Relaxed structures: ZrTi2CuN

In ZrTi2CuN, every Ti atom was replaced by V, Ge, Sn or Hf. Each began in the structure of ZrTi2CuN, and the atoms and the lattice relaxed within its symmetry.

ZrTi2CuN (P4/mmm), relaxed in mBEEF (VASP):
{"group": "P4/mmm", "cell": {"a": 4.063, "c": 4.393}, "sites": [["Cu", "1c", 0.5, 0.5, 0], ["N", "1b", 0, 0, 0.5], ["Ti", "2e", 0, 0.5, 0.5], ["Zr", "1a", 0, 0, 0]]}

ZrTi2CuN (P4/mmm), relaxed in r2SCAN+SOC (our DFT code):
{"group": "P4/mmm", "cell": {"a": 4.077, "c": 4.403}, "sites": [["Cu", "1c", 0.5, 0.5, 0], ["N", "1b", 0, 0, 0.5], ["Ti", "2e", 0, 0.5, 0.5], ["Zr", "1a", 0, 0, 0]]}

ZrTi2CuN (P4/mmm), relaxed in HSEsol+SOC (our DFT code):
{"group": "P4/mmm", "cell": {"a": 4.041, "c": 4.354}, "sites": [["Cu", "1c", 0.5, 0.5, 0], ["N", "1b", 0, 0, 0.5], ["Ti", "2e", 0, 0.5, 0.5], ["Zr", "1a", 0, 0, 0]]}

ZrTi2CuN (P4/mmm), relaxed in LDA (SIESTA):
{"group": "P4/mmm", "cell": {"a": 4.01, "c": 4.339}, "sites": [["Cu", "1c", 0.5, 0.5, 0], ["N", "1b", 0, 0, 0.5], ["Ti", "2e", 0, 0.5, 0.5], ["Zr", "1a", 0, 0, 0]]}

ZrV2CuN (P4/mmm), unstable to distortion according to a learned potential, relaxed in PBEsol (our DFT code):
{"group": "P4/mmm", "cell": {"a": 3.866, "c": 4.4}, "sites": [["Cu", "1c", 0.5, 0.5, 0], ["N", "1b", 0, 0, 0.5], ["V", "2e", 0, 0.5, 0.5], ["Zr", "1a", 0, 0, 0]]}

ZrV2CuN (P4/mmm), unstable to distortion according to a learned potential, relaxed in mBEEF (VASP):
{"group": "P4/mmm", "cell": {"a": 3.891, "c": 4.423}, "sites": [["Cu", "1c", 0.5, 0.5, 0], ["N", "1b", 0, 0, 0.5], ["V", "2e", 0, 0.5, 0.5], ["Zr", "1a", 0, 0, 0]]}

ZrV2CuN (P4/mmm), unstable to distortion according to a learned potential, relaxed in r2SCAN+SOC (our DFT code):
{"group": "P4/mmm", "cell": {"a": 3.886, "c": 4.444}, "sites": [["Cu", "1c", 0.5, 0.5, 0], ["N", "1b", 0, 0, 0.5], ["V", "2e", 0, 0.5, 0.5], ["Zr", "1a", 0, 0, 0]]}

ZrV2CuN (P4/mmm), unstable to distortion according to a learned potential, relaxed in HSE06 (our DFT code):
{"group": "P4/mmm", "cell": {"a": 3.868, "c": 4.437}, "sites": [["Cu", "1c", 0.5, 0.5, 0], ["N", "1b", 0, 0, 0.5], ["V", "2e", 0, 0.5, 0.5], ["Zr", "1a", 0, 0, 0]]}

ZrGe2CuN (P4/mmm), unstable to distortion according to a learned potential, relaxed in PBEsol (our DFT code):
{"group": "P4/mmm", "cell": {"a": 4.241, "c": 4.243}, "sites": [["Cu", "1c", 0.5, 0.5, 0], ["Ge", "2e", 0, 0.5, 0.5], ["N", "1b", 0, 0, 0.5], ["Zr", "1a", 0, 0, 0]]}

ZrGe2CuN (P4/mmm), unstable to distortion according to a learned potential, relaxed in mBEEF (VASP):
{"group": "P4/mmm", "cell": {"a": 4.253, "c": 4.256}, "sites": [["Cu", "1c", 0.5, 0.5, 0], ["Ge", "2e", 0, 0.5, 0.5], ["N", "1b", 0, 0, 0.5], ["Zr", "1a", 0, 0, 0]]}

ZrGe2CuN (P4/mmm), unstable to distortion according to a learned potential, relaxed in r2SCAN+SOC (our DFT code):
{"group": "P4/mmm", "cell": {"a": 4.28, "c": 4.255}, "sites": [["Cu", "1c", 0.5, 0.5, 0], ["Ge", "2e", 0, 0.5, 0.5], ["N", "1b", 0, 0, 0.5], ["Zr", "1a", 0, 0, 0]]}

ZrGe2CuN (P4/mmm), unstable to distortion according to a learned potential, relaxed in HSE06 (our DFT code):
{"group": "P4/mmm", "cell": {"a": 4.306, "c": 4.23}, "sites": [["Cu", "1c", 0.5, 0.5, 0], ["Ge", "2e", 0, 0.5, 0.5], ["N", "1b", 0, 0, 0.5], ["Zr", "1a", 0, 0, 0]]}

ZrSn2CuN (P4/mmm), unstable to distortion according to a learned potential, relaxed in PBEsol (our DFT code):
{"group": "P4/mmm", "cell": {"a": 4.623, "c": 4.273}, "sites": [["Cu", "1c", 0.5, 0.5, 0], ["N", "1b", 0, 0, 0.5], ["Sn", "2e", 0, 0.5, 0.5], ["Zr", "1a", 0, 0, 0]]}

ZrSn2CuN (P4/mmm), unstable to distortion according to a learned potential, relaxed in mBEEF (VASP):
{"group": "P4/mmm", "cell": {"a": 4.656, "c": 4.275}, "sites": [["Cu", "1c", 0.5, 0.5, 0], ["N", "1b", 0, 0, 0.5], ["Sn", "2e", 0, 0.5, 0.5], ["Zr", "1a", 0, 0, 0]]}

ZrSn2CuN (P4/mmm), unstable to distortion according to a learned potential, relaxed in r2SCAN+SOC (our DFT code):
{"group": "P4/mmm", "cell": {"a": 4.659, "c": 4.296}, "sites": [["Cu", "1c", 0.5, 0.5, 0], ["N", "1b", 0, 0, 0.5], ["Sn", "2e", 0, 0.5, 0.5], ["Zr", "1a", 0, 0, 0]]}

ZrSn2CuN (P4/mmm), unstable to distortion according to a learned potential, relaxed in HSE06 (our DFT code):
{"group": "P4/mmm", "cell": {"a": 4.679, "c": 4.284}, "sites": [["Cu", "1c", 0.5, 0.5, 0], ["N", "1b", 0, 0, 0.5], ["Sn", "2e", 0, 0.5, 0.5], ["Zr", "1a", 0, 0, 0]]}

ZrHf2CuN (P4/mmm), unstable to distortion according to a learned potential, relaxed in mBEEF (VASP):
{"group": "P4/mmm", "cell": {"a": 4.307, "c": 4.403}, "sites": [["Cu", "1c", 0.5, 0.5, 0], ["Hf", "2e", 0, 0.5, 0.5], ["N", "1b", 0, 0, 0.5], ["Zr", "1a", 0, 0, 0]]}

ZrHf2CuN (P4/mmm), unstable to distortion according to a learned potential, relaxed in HSEsol+SOC (our DFT code):
{"group": "P4/mmm", "cell": {"a": 4.323, "c": 4.374}, "sites": [["Cu", "1c", 0.5, 0.5, 0], ["Hf", "2e", 0, 0.5, 0.5], ["N", "1b", 0, 0, 0.5], ["Zr", "1a", 0, 0, 0]]}

ZrHf2CuN (P4/mmm), unstable to distortion according to a learned potential, relaxed in LDA (SIESTA):
{"group": "P4/mmm", "cell": {"a": 4.27, "c": 4.336}, "sites": [["Cu", "1c", 0.5, 0.5, 0], ["Hf", "2e", 0, 0.5, 0.5], ["N", "1b", 0, 0, 0.5], ["Zr", "1a", 0, 0, 0]]}

ZrV2CuN (P4/mmm), held on the lattice of ZrTi2CuN, relaxed in r2SCAN (our DFT code):
{"group": "P4/mmm", "cell": {"a": 4.077, "c": 4.403}, "sites": [["Cu", "1c", 0.5, 0.5, 0], ["N", "1b", 0, 0, 0.5], ["V", "2e", 0, 0.5, 0.5], ["Zr", "1a", 0, 0, 0]]}

ZrV2CuN (P4/mmm), held on the lattice of ZrTi2CuN, relaxed in PBEsol (our DFT code):
{"group": "P4/mmm", "cell": {"a": 4.046, "c": 4.374}, "sites": [["Cu", "1c", 0.5, 0.5, 0], ["N", "1b", 0, 0, 0.5], ["V", "2e", 0, 0.5, 0.5], ["Zr", "1a", 0, 0, 0]]}

ZrV2CuN (P4/mmm), held on the lattice of ZrTi2CuN, relaxed in mBEEF (VASP):
{"group": "P4/mmm", "cell": {"a": 4.063, "c": 4.393}, "sites": [["Cu", "1c", 0.5, 0.5, 0], ["N", "1b", 0, 0, 0.5], ["V", "2e", 0, 0.5, 0.5], ["Zr", "1a", 0, 0, 0]]}

ZrV2CuN (P4/mmm), held on the lattice of ZrTi2CuN, relaxed in r2SCAN+SOC (our DFT code):
{"group": "P4/mmm", "cell": {"a": 4.077, "c": 4.403}, "sites": [["Cu", "1c", 0.5, 0.5, 0], ["N", "1b", 0, 0, 0.5], ["V", "2e", 0, 0.5, 0.5], ["Zr", "1a", 0, 0, 0]]}

ZrV2CuN (P4/mmm), held on the lattice of ZrTi2CuN, relaxed in HSE06 (our DFT code):
{"group": "P4/mmm", "cell": {"a": 4.072, "c": 4.385}, "sites": [["Cu", "1c", 0.5, 0.5, 0], ["N", "1b", 0, 0, 0.5], ["V", "2e", 0, 0.5, 0.5], ["Zr", "1a", 0, 0, 0]]}
